Relaxed structures: CaCuP

A uniaxial stress strained CaCuP along [0001]. Positive strain is tensile. Indices refer to the conventional cell of the ordered crystal (P63/mmc). The atoms and the rest of the lattice relaxed, so that the only stress is the imposed one.

CaCuP (P63/mmc), -3% uniaxial strain along [0001], relaxed in r2SCAN:
{"group": "P6_3/mmc", "cell": {"a": 4.031, "c": 7.655}, "sites": [["Ca", "2a", 0, 0, 0], ["Cu", "2d", "1/3", "2/3", 0.75], ["P", "2c", "1/3", "2/3", 0.25]]}

CaCuP (P63/mmc), -3% uniaxial strain along [0001], relaxed in PBEsol:
{"group": "P6_3/mmc", "cell": {"a": 4.0, "c": 7.568}, "sites": [["Ca", "2a", 0, 0, 0], ["Cu", "2d", "1/3", "2/3", 0.75], ["P", "2c", "1/3", "2/3", 0.25]]}

CaCuP (P63/mmc), -1.5% uniaxial strain along [0001], relaxed in r2SCAN:
{"group": "P6_3/mmc", "cell": {"a": 4.021, "c": 7.773}, "sites": [["Ca", "2a", 0, 0, 0], ["Cu", "2d", "1/3", "2/3", 0.75], ["P", "2c", "1/3", "2/3", 0.25]]}

CaCuP (P63/mmc), -1.5% uniaxial strain along [0001], relaxed in PBEsol:
{"group": "P6_3/mmc", "cell": {"a": 3.99, "c": 7.685}, "sites": [["Ca", "2a", 0, 0, 0], ["Cu", "2d", "1/3", "2/3", 0.75], ["P", "2c", "1/3", "2/3", 0.25]]}

CaCuP (P63/mmc), +1.5% uniaxial strain along [0001], relaxed in r2SCAN:
{"group": "P6_3/mmc", "cell": {"a": 4.002, "c": 8.01}, "sites": [["Ca", "2a", 0, 0, 0], ["Cu", "2d", "1/3", "2/3", 0.75], ["P", "2c", "1/3", "2/3", 0.25]]}

CaCuP (P63/mmc), +1.5% uniaxial strain along [0001], relaxed in PBEsol:
{"group": "P6_3/mmc", "cell": {"a": 3.97, "c": 7.919}, "sites": [["Ca", "2a", 0, 0, 0], ["Cu", "2d", "1/3", "2/3", 0.75], ["P", "2c", "1/3", "2/3", 0.25]]}

CaCuP (P63/mmc), +3% uniaxial strain along [0001], relaxed in r2SCAN:
{"group": "P6_3/mmc", "cell": {"a": 3.993, "c": 8.129}, "sites": [["Ca", "2a", 0, 0, 0], ["Cu", "2d", "1/3", "2/3", 0.75], ["P", "2c", "1/3", "2/3", 0.25]]}

CaCuP (P63/mmc), +3% uniaxial strain along [0001], relaxed in PBEsol:
{"group": "P6_3/mmc", "cell": {"a": 3.96, "c": 8.036}, "sites": [["Ca", "2a", 0, 0, 0], ["Cu", "2d", "1/3", "2/3", 0.75], ["P", "2c", "1/3", "2/3", 0.25]]}

CaCuP (P63/mmc), +3% uniaxial strain along [0001], other dimensions held, relaxed in r2SCAN:
{"group": "P6_3/mmc", "cell": {"a": 4.011, "c": 8.129}, "sites": [["Ca", "2a", 0, 0, 0], ["Cu", "2d", "1/3", "2/3", 0.75], ["P", "2c", "1/3", "2/3", 0.25]]}

CaCuP (P63/mmc), +3% uniaxial strain along [0001], other dimensions held, relaxed in PBEsol:
{"group": "P6_3/mmc", "cell": {"a": 3.98, "c": 8.036}, "sites": [["Ca", "2a", 0, 0, 0], ["Cu", "2d", "1/3", "2/3", 0.75], ["P", "2c", "1/3", "2/3", 0.25]]}
